Trigonal GeTaCSn from first principles

GeTaCSn was built from GeSiCSn (P3m1; itself made from SiC by substitution) by replacing Si by Ta.

GPAW relaxed the cell in PBEsol, with GPAW's PBE PAW data sets, plane waves to 550 eV, Gaussian smearing of 0.1 eV. A copy was also relaxed with the machine-learned potential PET-OMAD-S.

Computing times, on virtual CPUs of a shared server
Method | k-points | One run
PBEsol (GPAW) | 11×11×6 | 84 s on 2 CPUs
PET-OMAD-S | n/a | under 1 s on 1 CPU
One run is the wall time to compute the 4-atom cell from scratch, at fixed geometry with those k-points, plus any analysis of its bands, orbitals and charges, which differs between methods.

The cell's proportions changed by 37% as it relaxed. A machine-learned potential finds that this structure, once disturbed, distorts and gains at least 77 meV per atom. The density of states is a broadened average over interpolated bands, and can be 20% or more from the value at the Fermi level itself. The formation energy's elemental references include diamond-cubic C. The Fermi velocity is from interpolated bands, which at times puts it 10 to 20% too low.

Formation energy (eV/atom): PBEsol gives 0.664, PET-OMAD-S gives 0.641
Volume per atom (Å³): PBEsol gives 17.98, PET-OMAD-S gives 17.96
Bulk modulus (GPa): PET-OMAD-S gives 107
Density of states at E_F (states/eV per atom): PBEsol gives 0.50
Mean Fermi velocity (10⁵ m/s): PBEsol gives 4.4

It has no band gap in PBEsol, and the states at the Fermi level are mainly Ta d.

At 0 K, PET-OMAD-S finds it unstable, with imaginary vibration in a supercell of 64 atoms (down to 90i cm⁻¹). In PBEsol it is unstable against its elements.

The crystal is trigonal (P3m1). Its primitive cell in extended XYZ format, in Å:
4
Lattice="3.3128 0 0 -1.6564 -2.869 0 0 0 -7.5661" pbc="T T T"
C 1.656 -0.956 -1.093
Ta 1.656 -0.956 -3.114
Ge 0 -1.913 -5.075
Sn 0 -1.913 -0.177